PbSn3Te2Se2 (Cmmm)

PbSn3Te2Se2 was modelled from PbSn3Te4 (Cmmm) by replacing 50% of the Te by Se in an ordered pattern.

How was it computed?
Structure relaxed by PBEsol in the program VASP. Also run on that structure: the hybrid HSE06 (PySCF). Relaxed separately: the machine-learned potential PET-OMAD-S and r2SCAN (VASP).

Computing times, on virtual CPUs of a shared Intel Xeon server
Method | k-points | One run
PBEsol (VASP) | 4×4×6 | not given
r2SCAN (VASP) | 4×4×6 | not given
HSE06 (PySCF) | 2×2×3 | 9 min on 1 CPU
PBEsol0 (PySCF) | 2×2×3 | 9.4 min on 1 CPU
PET-OMAD-S | n/a | under 1 s on 1 CPU
One run is the wall time to compute the 8-atom cell from scratch, at fixed geometry with those k-points, plus any analysis of its bands, orbitals and charges, which differs between methods.

A machine-learned potential finds that this structure, once disturbed, distorts and gains at least 14 meV per atom. Spin-orbit coupling is left out of the properties listed below, though the crystal holds Pb and Te.

Where are the atoms?
The crystal is orthorhombic, Cmmm (No. 65), with a = 8.749 Å, b = 12.332 Å, c = 4.367 Å. Its sites are Sn 2b (0, 1/2, 0), 4f (1/4, 1/4, 1/2); Te 4h (0.255, 0, 1/2); Se 4i (0, 0.2528, 0); Pb 2a (0, 0, 0).

What does the calculation predict?
Property | PBEsol | HSE06 | PET-OMAD-S | r2SCAN
Band gap (eV) | 0.00 | 0.25 | n/a | 0.00
Formation energy (eV/atom) | −0.350 | n/a | −0.351 | −0.357
Volume per atom (Å³) | 29.45 | n/a | 29.45 | 30.57
Bulk modulus (GPa) | 50 | n/a | 45 | 47
Shear modulus (GPa) | 30 | n/a | 22 | 29
Debye temperature from elasticity (K) | 223 | n/a | 190 | 221

It has no band gap in PBEsol. The hybrid PBEsol0 in the program PySCF disagrees on the band gap, giving 0.89 eV.

What is known of its stability?
The polar vibrations of monochalcogenides of Ge, Sn or Pb are sensitive to the pseudopotential, the basis and, with a narrow gap or none, the k-mesh. Under one functional, two programs can differ on them by tens of cm⁻¹, and even on whether the cell is stable, so a difference between methods needn't come from the functional. At 0 K, PBEsol finds it unstable, with imaginary vibration at the zone centre (down to 56i cm⁻¹).